AgAu7CuSn2 (Cm)

AgAu7CuSn2 was modelled from Au8CuSn2 (C2/m) by replacing 12.5% of the Au by Ag in an ordered pattern.

Our DFT code relaxed the cell in r2SCAN, with our DFT code's soft PAW datasets, plane waves to 500 eV, Gaussian smearing of 0.1 eV. A copy was also relaxed with PBEsol (our DFT code), the machine-learned potential PET-OMat-S and the hybrid HSEsol (our DFT code).

Computing times, on virtual CPUs of a shared AMD EPYC server
Method | k-points | One run
r2SCAN (our DFT code) | 8×8×5 | 2.9 min on 2 CPUs
r2SCAN (VASP) | 8×8×5 | not given
PBEsol (our DFT code) | 8×8×5 | 3.7 min on 1 CPU
r2SCAN+SOC (our DFT code) | 8×8×5 | 4.1 min on 8 CPUs
HSEsol (our DFT code) | 8×8×5 | 86 s on 16 CPUs
HSE06 (our DFT code) | 8×8×5 | 82 s on 16 CPUs
PET-OMat-S | n/a | under 1 s on 1 CPU
One run is the wall time to compute the 11-atom cell from scratch, at fixed geometry with those k-points, plus any analysis of its bands, orbitals and charges, which differs between methods.

HSEsol tends to make a metal's bands too wide and its moments too large, so a GGA is often nearer to measurement. HSEsol is HSE06's screened hybrid on PBEsol in place of PBE. The density of states is a broadened average over interpolated bands, and can be 20% or more from the value at the Fermi level itself.

Property | r2SCAN | PBEsol | PET-OMat-S | HSEsol
Formation energy (eV/atom) | −0.025 | −0.052 | −0.062 | n/a
Volume per atom (Å³) | 18.74 | 18.20 | 19.25 | 18.09
Bulk modulus (GPa) | n/a | n/a | 93 | n/a
Density of states within 0.4 eV of E_F (states/eV per atom) | 0.30 | 0.32 | n/a | 0.26

It has no band gap in r2SCAN. It has none in HSEsol or HSE06 either.

At 0 K, PET-OMat-S finds no imaginary vibration in a supercell of 22 atoms.

The crystal is monoclinic (Cm). Its primitive cell in extended XYZ format, in Å:
11
Lattice="7.3167 -2.1895 0.0005 7.3167 2.1895 0.0005 -0.071 0 6.4337" pbc="T T T"
Cu 0.05 0 0.022
Sn 5.091 0 0.525
Sn 9.495 0 5.934
Ag 1.1 0 3.839
Au 13.227 0 2.301
Au 2.366 0 1.232
Au 12.295 0 5.165
Au 4.472 0 3.377
Au 10.118 0 3.143
Au 6.95 0 4.804
Au 7.648 0 1.831